Relaxed structures: TiZn3

The amount of Zr in TiZn3 was varied, by putting it in place of one Ti atom in cells of 32 and 16 atoms. In each cell the atoms and the lattice relaxed.

Zr substituting for Ti in TiZn3 (Pm-3m), 12.5% Zr, relaxed in PBEsol (VASP):
{"group": "Pm-3m", "cell": {"a": 7.754}, "sites": [["Ti", "1b", 0.5, 0.5, 0.5], ["Ti", "3c", 0, 0.5, 0.5], ["Ti", "3d", 0, 0, 0.5], ["Zn", "12i", 0, 0.2546, 0.2546], ["Zn", "12j", 0.2508, 0.2508, 0.5], ["Zr", "1a", 0, 0, 0]]}

Zr substituting for Ti in TiZn3 (Pm-3m), 25% Zr, relaxed in PBEsol (VASP):
{"group": "Im-3m", "cell": {"a": 7.793}, "sites": [["Ti", "6b", 0, 0, 0.5], ["Zn", "24h", 0, 0.2537, 0.2537], ["Zr", "2a", 0, 0, 0]]}
